Crystal record: LuScO3 (P63/mmc)

The starting structure is a calculated one from the Alexandria database (agm002172209).

Structure relaxed by HSE06 in the program VASP. Also run on that structure: TM (VASP). Relaxed separately: r2SCAN (VASP) and the machine-learned potential SevenNet-l3i5+D3(BJ).

Computing times, on virtual CPUs of a shared Intel Xeon server
Method | k-points | One run
HSE06 (VASP) | 4×4×1 | 14 min on 4 CPUs
r2SCAN (VASP) | 8×8×2 | 3.1 min on 2 CPUs
TM (VASP) | 8×8×2 | 6.5 min on 1 CPU
SevenNet-l3i5+D3(BJ) | n/a | under 1 s on 1 CPU
One run is the wall time to compute the 10-atom cell from scratch, at fixed geometry with those k-points, plus any analysis of its bands, orbitals and charges, which differs between methods. Semilocal runs correct the energies, forces and stresses of HSE06 (VASP) for a coarse k-mesh, and a single run's time leaves them out.

TM is Tao and Mo's meta-GGA, which comes from an expansion of the density matrix. TM typically makes a semiconductor's gap 1.0 eV too narrow. The HSE06 k-mesh is coarse, which can put its gap about 0.1 eV off.

The crystal is hexagonal (P63/mmc). Its primitive cell in extended XYZ format, in Å:
10
Lattice="3.5209 0 0 -1.7605 3.0492 0 0 0 12.3318" pbc="T T T"
O 0 0 3.083
O 0 0 9.249
O 0 2.033 1.011
O 1.76 1.016 11.321
O 1.76 1.016 7.177
O 0 2.033 5.155
Sc 0 2.033 3.083
Sc 1.76 1.016 9.249
Lu 0 0 0
Lu 0 0 6.166

Lu has 6 O at 2.27 Å; Sc has 5 O at 2.03 to 2.07 Å.

Property | Method and value
Band gap (eV) | HSE06 gives 4.80, r2SCAN gives 3.45, TM gives 3.04
Formation energy (eV/atom) | HSE06 gives −3.708, r2SCAN gives −3.835, SevenNet-l3i5+D3(BJ) gives −3.652
Volume per atom (Å³) | HSE06 gives 13.24, r2SCAN gives 13.21, SevenNet-l3i5+D3(BJ) gives 13.03
Bulk modulus (GPa) | SevenNet-l3i5+D3(BJ) gives 164
Harmonic-mean electron mass (m_e) | r2SCAN gives 0.882, TM gives 0.896
Harmonic-mean hole mass (m_e) | r2SCAN gives 0.93, TM gives 0.90
Shear modulus (GPa) | SevenNet-l3i5+D3(BJ) gives 70

In HSE06 the valence edge is mainly O p.

At 0 K, PBEsol in the program VASP finds no imaginary vibration at the zone centre, though SevenNet-l3i5+D3(BJ) finds it unstable, with imaginary vibration in a supercell of 40 atoms (down to 68i cm⁻¹).